Relaxed structures: TiV3In2C2

In TiV3In2C2, every C atom was replaced by B, Si or Ge. Each began in the structure of TiV3In2C2, and the atoms and the lattice relaxed within its symmetry.

TiV3In2C2 (P3m1), relaxed in r2SCAN+D3(BJ):
{"group": "P3m1", "cell": {"a": 3.01, "c": 13.66}, "sites": [["C", "1c", "2/3", "1/3", 0.4229], ["C", "1c", "2/3", "1/3", 0.9154], ["In", "1a", 0, 0, 0.6688], ["In", "1b", "1/3", "2/3", 0.1776], ["Ti", "1a", 0, 0, 0.0004], ["V", "1a", 0, 0, 0.3467], ["V", "1b", "1/3", "2/3", 0.4997], ["V", "1b", "1/3", "2/3", 0.8376]]}

TiV3In2C2 (P3m1), relaxed in HSE06:
{"group": "P3m1", "cell": {"a": 3.002, "c": 13.705}, "sites": [["C", "1c", "2/3", "1/3", 0.4229], ["C", "1c", "2/3", "1/3", 0.9151], ["In", "1a", 0, 0, 0.6686], ["In", "1b", "1/3", "2/3", 0.1785], ["Ti", "1a", 0, 0, 0.9997], ["V", "1a", 0, 0, 0.3481], ["V", "1b", "1/3", "2/3", 0.4985], ["V", "1b", "1/3", "2/3", 0.8378]]}

TiV3In2B2 (P3m1), relaxed in PBEsol:
{"group": "P3m1", "cell": {"a": 3.093, "c": 13.666}, "sites": [["B", "1c", "2/3", "1/3", 0.4238], ["B", "1c", "2/3", "1/3", 0.9128], ["In", "1a", 0, 0, 0.6687], ["In", "1b", "1/3", "2/3", 0.1782], ["Ti", "1a", 0, 0, 0.0024], ["V", "1a", 0, 0, 0.3463], ["V", "1b", "1/3", "2/3", 0.5017], ["V", "1b", "1/3", "2/3", 0.8353]]}

TiV3In2B2 (P3m1), relaxed in r2SCAN+D3(BJ):
{"group": "P3m1", "cell": {"a": 3.095, "c": 13.693}, "sites": [["B", "1c", "2/3", "1/3", 0.4238], ["B", "1c", "2/3", "1/3", 0.9126], ["In", "1a", 0, 0, 0.6686], ["In", "1b", "1/3", "2/3", 0.1784], ["Ti", "1a", 0, 0, 0.0027], ["V", "1a", 0, 0, 0.3463], ["V", "1b", "1/3", "2/3", 0.5016], ["V", "1b", "1/3", "2/3", 0.8352]]}

TiV3In2B2 (P3m1), relaxed in HSE06:
{"group": "P3m1", "cell": {"a": 3.102, "c": 13.714}, "sites": [["B", "1c", "2/3", "1/3", 0.424], ["B", "1c", "2/3", "1/3", 0.9118], ["In", "1a", 0, 0, 0.6678], ["In", "1b", "1/3", "2/3", 0.1797], ["Ti", "1a", 0, 0, 0.0019], ["V", "1a", 0, 0, 0.3492], ["V", "1b", "1/3", "2/3", 0.4991], ["V", "1b", "1/3", "2/3", 0.8357]]}

TiV3In2Si2 (P3m1), spin-polarized, relaxed in PBEsol:
{"group": "P3m1", "cell": {"a": 3.318, "c": 14.05}, "sites": [["In", "1a", 0, 0, 0.6678], ["In", "1b", "1/3", "2/3", 0.1789], ["Si", "1c", "2/3", "1/3", 0.4239], ["Si", "1c", "2/3", "1/3", 0.9129], ["Ti", "1a", 0, 0, 0.0205], ["V", "1a", 0, 0, 0.3295], ["V", "1b", "1/3", "2/3", 0.5182], ["V", "1b", "1/3", "2/3", 0.8176]]}

TiV3In2Si2 (P3m1), spin-polarized, relaxed in r2SCAN+D3(BJ):
{"group": "P3m1", "cell": {"a": 3.335, "c": 14.052}, "sites": [["In", "1a", 0, 0, 0.6679], ["In", "1b", "1/3", "2/3", 0.1786], ["Si", "1c", "2/3", "1/3", 0.4245], ["Si", "1c", "2/3", "1/3", 0.9123], ["Ti", "1a", 0, 0, 0.02], ["V", "1a", 0, 0, 0.3289], ["V", "1b", "1/3", "2/3", 0.5197], ["V", "1b", "1/3", "2/3", 0.8173]]}

TiV3In2Ge2 (P3m1), relaxed in PBEsol:
{"group": "P3m1", "cell": {"a": 3.338, "c": 14.325}, "sites": [["Ge", "1c", "2/3", "1/3", 0.4235], ["Ge", "1c", "2/3", "1/3", 0.914], ["In", "1a", 0, 0, 0.6687], ["In", "1b", "1/3", "2/3", 0.1778], ["Ti", "1a", 0, 0, 0.0237], ["V", "1a", 0, 0, 0.3238], ["V", "1b", "1/3", "2/3", 0.523], ["V", "1b", "1/3", "2/3", 0.8147]]}

TiV3In2Ge2 (P3m1), relaxed in r2SCAN+D3(BJ):
{"group": "P3m1", "cell": {"a": 3.368, "c": 14.164}, "sites": [["Ge", "1c", "2/3", "1/3", 0.4235], ["Ge", "1c", "2/3", "1/3", 0.9136], ["In", "1a", 0, 0, 0.6686], ["In", "1b", "1/3", "2/3", 0.178], ["Ti", "1a", 0, 0, 0.0239], ["V", "1a", 0, 0, 0.3238], ["V", "1b", "1/3", "2/3", 0.5231], ["V", "1b", "1/3", "2/3", 0.8147]]}

TiV3In2Ge2 (P3m1), relaxed in HSE06:
{"group": "P3m1", "cell": {"a": 3.395, "c": 14.05}, "sites": [["Ge", "1c", "2/3", "1/3", 0.4237], ["Ge", "1c", "2/3", "1/3", 0.9126], ["In", "1a", 0, 0, 0.6679], ["In", "1b", "1/3", "2/3", 0.1791], ["Ti", "1a", 0, 0, 0.0244], ["V", "1a", 0, 0, 0.3227], ["V", "1b", "1/3", "2/3", 0.5241], ["V", "1b", "1/3", "2/3", 0.8146]]}

TiV3In2B2 (P3m1), held on the lattice of TiV3In2C2, relaxed in r2SCAN:
{"group": "P3m1", "cell": {"a": 3.026, "c": 13.738}, "sites": [["B", "1c", "2/3", "1/3", 0.4237], ["B", "1c", "2/3", "1/3", 0.9127], ["In", "1a", 0, 0, 0.6695], ["In", "1b", "1/3", "2/3", 0.1774], ["Ti", "1a", 0, 0, 0.0036], ["V", "1a", 0, 0, 0.3432], ["V", "1b", "1/3", "2/3", 0.5044], ["V", "1b", "1/3", "2/3", 0.8347]]}

TiV3In2B2 (P3m1), held on the lattice of TiV3In2C2, relaxed in PBEsol:
{"group": "P3m1", "cell": {"a": 3.005, "c": 13.64}, "sites": [["B", "1c", "2/3", "1/3", 0.4237], ["B", "1c", "2/3", "1/3", 0.913], ["In", "1a", 0, 0, 0.6696], ["In", "1b", "1/3", "2/3", 0.1772], ["Ti", "1a", 0, 0, 0.0039], ["V", "1a", 0, 0, 0.3427], ["V", "1b", "1/3", "2/3", 0.5049], ["V", "1b", "1/3", "2/3", 0.8342]]}

TiV3In2B2 (P3m1), held on the lattice of TiV3In2C2, relaxed in r2SCAN+D3(BJ):
{"group": "P3m1", "cell": {"a": 3.01, "c": 13.66}, "sites": [["B", "1c", "2/3", "1/3", 0.4237], ["B", "1c", "2/3", "1/3", 0.9127], ["In", "1a", 0, 0, 0.6696], ["In", "1b", "1/3", "2/3", 0.1773], ["Ti", "1a", 0, 0, 0.0041], ["V", "1a", 0, 0, 0.3427], ["V", "1b", "1/3", "2/3", 0.5049], ["V", "1b", "1/3", "2/3", 0.8343]]}

TiV3In2B2 (P3m1), held on the lattice of TiV3In2C2, relaxed in HSE06:
{"group": "P3m1", "cell": {"a": 3.002, "c": 13.708}, "sites": [["B", "1c", "2/3", "1/3", 0.4239], ["B", "1c", "2/3", "1/3", 0.912], ["In", "1a", 0, 0, 0.6699], ["In", "1b", "1/3", "2/3", 0.1774], ["Ti", "1a", 0, 0, 0.0032], ["V", "1a", 0, 0, 0.3429], ["V", "1b", "1/3", "2/3", 0.505], ["V", "1b", "1/3", "2/3", 0.8348]]}
